Computed properties of BaLaPSe (R3m)

BaLaPSe was built from SrLaPSe (R3m) by replacing Sr by Ba.

We optimised the atoms and lattice with plane-wave HSE06 in our DFT code, keeping the symmetry. We then ran RPA@r2SCAN (VASP) on the result. For comparison we relaxed it with r2SCAN (our DFT code).

Computing times, on virtual CPUs of a shared AMD EPYC server
Method | k-points | One run
HSE06 (our DFT code) | 7×7×7 | 88 s on 4 CPUs
HSE06 (VASP) | 4×4×4 | not given
r2SCAN (our DFT code) | 7×7×7 | 51 s on 1 CPU
mTASK (VASP) | 7×7×7 | not given
LAK (VASP) | 7×7×7 | not given
DD-RSH-CAM (VASP) | 4×4×4 | not given
RPA@r2SCAN (VASP) | n/a | not given
One run is the wall time to compute the 4-atom cell from scratch, at fixed geometry with those k-points, plus any analysis of its bands, orbitals and charges, which differs between methods. One run of DD-RSH-CAM (VASP) leaves out the run for its permittivity. Semilocal runs correct the energies, forces and stresses of HSE06 (VASP) for a coarse k-mesh, and a single run's time leaves them out. The RPA's time for a cell covers about twenty starts of its program, on the primitive cell and several k-meshes, which count as one run.

The formation energy's elemental references include orthorhombic P. The RPA's numerical error is about 5 meV per atom in a crystal with a clear gap and 15 in one without, or at times three times that, so it doesn't resolve smaller differences.

The crystal is trigonal (R3m). Its primitive cell in JSON:
{"lattice_angstrom": [[2.2178, 3.8413, 0.0], [-2.2178, 3.8413, 0.0], [0.0, -2.5608, 7.4695]], "species": ["P", "Se", "Ba", "La"], "fractional": [[0.2436, 0.2436, 0.7309], [0.7612, 0.7612, 0.2836], [0.0002, 0.0002, 0.0006], [0.5099, 0.5099, 0.5296]]}

At 0 K, PBEsol in our DFT code finds no imaginary vibration at the zone centre.

Property | Method and value
Band gap (eV) | HSE06 gives 1.45, r2SCAN gives 1.18
Formation energy (eV/atom) | HSE06 gives −1.949, r2SCAN gives −2.016, RPA@r2SCAN gives −1.931
Volume per atom (Å³) | HSE06 gives 31.82, r2SCAN gives 32.11
Harmonic-mean electron mass (m_e) | HSE06 gives 0.355, r2SCAN gives 0.383

In HSE06 the gap is indirect; the valence edge is mainly P p and Se p; the conduction edge is mainly La d and Ba d. mTASK in the program VASP disagrees on the band gap, giving 2.19 eV. Local-orbital PBEsol in the program SIESTA disagrees on the band gap, giving 0.71 eV. PBEsol+D3(BJ) in the program GPAW has no result, as it didn't converge within the allowed steps.